NbTe2Cl2 (C2/m)

This crystal was built from NbSe2I2 (C2/m) by replacing I by Cl, then replacing Se by Te.

Method
We optimised the atoms and lattice with plane-wave r2SCAN+D3(BJ) in our DFT code, keeping the symmetry. We then ran LDA (VASP) on the result. For comparison we relaxed it with the hybrid HSE06+D3(BJ) (VASP) and rVV10 (our DFT code).

Computing times, on virtual CPUs of a shared AMD EPYC server
Method | k-points | One run
r2SCAN+D3(BJ) (our DFT code) | 6×6×5 | 90 s on 1 CPU
rVV10 (our DFT code) | 6×6×5 | 66 s on 1 CPU
LDA (VASP) | 6×6×5 | not given
r2SCAN+rVV10 (VASP) | 6×6×5 | not given
HSE06+D3(BJ) (VASP) | 3×3×3 | not given
One run is the wall time to compute the 10-atom cell from scratch, at fixed geometry with those k-points, plus any analysis of its bands, orbitals and charges, which differs between methods. Semilocal runs correct the energies, forces and stresses of HSE06+D3(BJ) (VASP) for a coarse k-mesh, and a single run's time leaves them out.

Spin-orbit coupling is left out of the properties listed below, though the crystal holds Te. HSE06+D3(BJ) (VASP): In tests on layered crystals, this functional made a layer's own lattice about 1% too small, and put the layers about 3% too close. The HSE06+D3(BJ) k-mesh is coarse, which can put its gap about 0.05 eV off. The density of states is a broadened average over interpolated bands, and can be 20% or more from the value at the Fermi level itself.

Structure
The crystal is monoclinic (C2/m). Its primitive cell in fractional coordinates:
a, b, c = 6.808, 6.808, 7.81 Å; α, β, γ = 101.01°, 101.01°, 123.13°
Te 0.1266 0.1266 0.3293
Te 0.8734 0.8734 0.6707
Te 0.3977 0.3977 0.151
Te 0.6023 0.6023 0.849
Nb 0.8687 0.1313 0
Nb 0.1313 0.8687 0
Cl 0.0019 0.4323 0.803
Cl 0.9981 0.5677 0.197
Cl 0.5677 0.9981 0.197
Cl 0.4323 0.0019 0.803

Properties
Property | r2SCAN+D3(BJ) | HSE06+D3(BJ) | rVV10 | LDA
Band gap (eV) | 0.31 | 0.53 | 0.00 | 0.12
Formation energy (eV/atom) | −0.910 | −0.820 | −0.812 | n/a
Volume per atom (Å³) | 27.76 | 25.54 | 27.54 | n/a
Density of states at E_F (states/eV per atom) | n/a | n/a | 0.38 | n/a
Highest phonon at Γ (cm⁻¹) | 283 | n/a | 260 | n/a

In r2SCAN+D3(BJ) the valence edge is mainly Nb d; the conduction edge is mainly Te p.

Stability
At 0 K, r2SCAN+D3(BJ) finds no imaginary vibration at the zone centre, though rVV10 finds almost no stiffness against one strain.